Computed properties of CuZnS2 (C2/m)

The starting structure is that of CuO (C2/c), with half of the Cu replaced by Zn and O replaced by S in one ordered arrangement.

How was it computed?
PBEsol: plane-wave DFT (VASP), gave the structure
PET-OMat-S: machine-learned potential, relaxed for itself

Computing times, on virtual CPUs of a shared server
Method | k-points | One run
PBEsol (VASP) | 13×13×13 | 2.8 min on 4 CPUs
PET-OMat-S | n/a | under 1 s on 1 CPU
One run is the wall time to compute the 4-atom cell from scratch, at fixed geometry with those k-points, plus any analysis of its bands, orbitals and charges, which differs between methods.

A machine-learned potential finds that this structure, once disturbed, distorts and gains at least 24 meV per atom. The density of states is a broadened average over interpolated bands, and can be 20% or more from the value at the Fermi level itself. The formation energy's elemental references include the S8 molecule. The Fermi velocity is from interpolated bands, which at times puts it 10 to 20% too low.

Where are the atoms?
data_CuZnS2
_symmetry_space_group_name_H-M 'C2/m'
_symmetry_Int_Tables_number 12
_cell_length_a 6.636
_cell_length_b 3.435
_cell_length_c 5.979
_cell_angle_alpha 90
_cell_angle_beta 108.7
_cell_angle_gamma 90
loop_
_atom_site_label
_atom_site_fract_x
_atom_site_fract_y
_atom_site_fract_z
S1 0.1412 0 0.2568
Cu1 0 0.5 0
Zn1 0 0.5 0.5

What is known of its stability?
At 0 K, local-orbital PW91 in the program SIESTA finds no imaginary vibration at the zone centre, though PET-OMat-S finds it unstable, with imaginary vibration at the zone centre (down to 40i cm⁻¹).

What does the calculation predict?
Formation energy (eV/atom): PBEsol gives −0.315, PET-OMat-S gives −0.288
Volume per atom (Å³): PBEsol gives 16.14, PET-OMat-S gives 17.07
Bulk modulus (GPa): PET-OMat-S gives 63
Density of states at E_F (states/eV per atom): PBEsol gives 0.32
Highest phonon at Γ (cm⁻¹): PET-OMat-S gives 319
Mean Fermi velocity (10⁵ m/s): PBEsol gives 5.8

It has no band gap in PBEsol, and the states at the Fermi level are mainly S p and Cu d. Local-orbital PBE in the program CP2K has no result, as it relaxes the parent to another structure.